Computed properties of Hf3NbAl12 (Im-3m)

This crystal was modelled from TiAl3 (Pm-3m) by replacing 25% of the Ti by Nb in an ordered pattern, then replacing Ti by Hf.

Method
r2SCAN: meta-GGA DFT (VASP), gave the structure
HSE06: hybrid DFT (VASP), at the r2SCAN geometry
PBEsol: plane-wave DFT (GPAW), relaxed for itself
SevenNet-0: machine-learned potential, relaxed for itself

Computing times, on virtual CPUs of a shared Intel Xeon server
Method | k-points | One run
r2SCAN (VASP) | 6×6×6 | not given
PBEsol (GPAW) | 6×6×6 | 3 min on 2 CPUs
OFR2 (VASP) | 6×6×6 | not given
HSE06 (VASP) | 6×6×6 | not given
SevenNet-0 | n/a | under 1 s on 1 CPU
One run is the wall time to compute the 16-atom cell from scratch, at fixed geometry with those k-points, plus any analysis of its bands, orbitals and charges, which differs between methods. HSE06 (VASP) takes its exact exchange from every second k-point along each axis.

Optical values are for the mean permittivity over polarisations, from direct transitions, broadened by 0.1 eV or more, and lack excitons, local fields and phonons. They have a k-mesh of their own (10×10×10), which can leave them a few per cent off. Free electrons have Gaussian fillings of 0.2 eV here, and an assumed damping of 0.1 eV. In tests on known metals, the reflectance of orange or red light was typically 5 points off, but up to 30 in coloured ones such as copper and gold. In tests on known crystals, the index and extinction at 193 nm were typically 0.1 off, and at times 0.6. HSE06 tends to make a metal's bands too wide and its moments too large, so a GGA is often nearer to measurement. The density of states is a broadened average over interpolated bands, and can be 20% or more from the value at the Fermi level itself.

Structure
{"space_group": "Im-3m (No. 229)", "abc_angstrom": [8.072, 8.072, 8.072], "angles": [90, 90, 90], "sites": [["Al", "24h", 0, 0.2493, 0.2493], ["Nb", "2a", 0, 0, 0], ["Hf", "6b", 0, 0, 0.5]]}

Properties
Property | Method and value
Formation energy (eV/atom) | r2SCAN gives −0.378, PBEsol gives −0.347, SevenNet-0 gives −0.449
Volume per atom (Å³) | r2SCAN gives 16.44, PBEsol gives 16.46, SevenNet-0 gives 16.78
Reflectance at 589 nm (%) | r2SCAN gives 49.6, PBEsol gives 51.1
Refractive index at 589 nm | r2SCAN gives 2.45, PBEsol gives 2.72
Extinction coefficient at 193 nm | r2SCAN gives 2.88, PBEsol gives 2.69
Bulk modulus (GPa) | SevenNet-0 gives 109
Density of states within 0.4 eV of E_F (states/eV per atom) | r2SCAN gives 0.47, HSE06 gives 0.41, PBEsol gives 0.50

It has no band gap in r2SCAN, and the states at the Fermi level are mainly Hf d and Nb d. It has none in HSE06 either.

Stability
At 0 K, SevenNet-0 finds no imaginary vibration at the zone centre.